Magnetic moments of Li2Ni3TaO8 (R-3m)

The starting structure is that of Li2V3NbO8 (R-3m), with V replaced by Ni, and Nb replaced by Ta.

VASP relaxed the atoms and the lattice in PBE+U, with PBE PAW potentials (Li_sv, O, Ni_pv, Ta_pv), a 520 eV cutoff, Gaussian smearing of 0.05 eV, U = 6.2 eV on Ni d and 5×5×5 k-points along the computed cell's own vectors. r2SCAN was run once at that geometry, with no U, from the same starting spins. The spins are collinear and spin–orbit coupling is left out, so no moment has an orbital part. An atom's moment is the part within a sphere round it, so the atoms' moments needn't add up to the cell's. In a test, such moments on V to Ni lay typically 0.2 to 0.4 μB from measured ordered moments. In a test, a search of spin orders like the one below ended with antiparallel spins for three in four known antiferromagnets, and with parallel ones for seven in eight ferromagnets.

Computing times, on virtual CPUs of a shared Intel Xeon server
Method | k-points | Work | Runs | Total CPU time
PBE+U (VASP) | 5×5×5 | 1 cell of 14 atoms, relaxed | 14 | 5.6 h
r2SCAN (VASP) | 5×5×5 | 1 cell of 14 atoms, fixed geometry | 1 | 12 min
A total includes any relaxation, mostly from another method's geometry, and further runs for band edges, spin states, other properties or references, whose cells and meshes can differ.

A machine-learned potential finds that the relaxed structure, once disturbed, distorts and gains about 17 meV per atom or more. In a metal, r2SCAN tends to overstate moments. The PBE+U formation energy is against the pure elements, each relaxed by the same method but with no U on Ni. It includes the fitted corrections of Wang et al. (2021) that the Materials Project uses: −0.687 eV for each O and −2.541 eV for each Ni. In a test on known compounds, such values lay typically 0.05 eV per atom from measured enthalpies, and over 0.18 in one case of ten. It doesn't show whether the crystal is stable against other compounds.

The crystal is trigonal, R-3m (No. 166, hexagonal axes), with a = 5.920 Å, c = 14.668 Å. These and the sites are of the conventional cell, and the computed one has 14 atoms.

Element | Site | Position | Spin moment in PBE+U (μB) | Spin moment in r2SCAN (μB)
Li | 6c | 0, 0, 0.1242 | 0.00 | 0.00
O | 6c | 0, 0, 0.2683 | −0.31 | −0.12
O | 18h | 0.1795, 0.3591, 0.0826 | −0.08 | 0.03
Ni | 9e | 0, 1/2, 0 | 1.42 | 1.00
Ta | 3b | 0, 0, 1/2 | 0.04 | 0.02

Net spin moment of the 14-atom cell: PBE+U gives 3.00 μB, r2SCAN gives 3.00 μB
Formation energy: PBE+U gives −1.848 eV/atom
Volume: PBE+U gives 10.60 Å³ per atom

In PBE+U the state given has parallel spins, and no gap or one of under 0.1 eV. Its spins started with sizes of 1 μB on Ni. The crystal was first relaxed from a start with parallel spins, and two other patterns of signs were then tried at that geometry. The first state is the one given. The nearest other had antiparallel spins that don't cancel, with a net moment of 0.98 μB for this cell, and lay 26 meV per atom of Ni above it. An order that wasn't tried may lie lower. The relaxation kept the symmetry of the atoms and their starting spins. Any distortions of under 0.02 Å were then averaged out.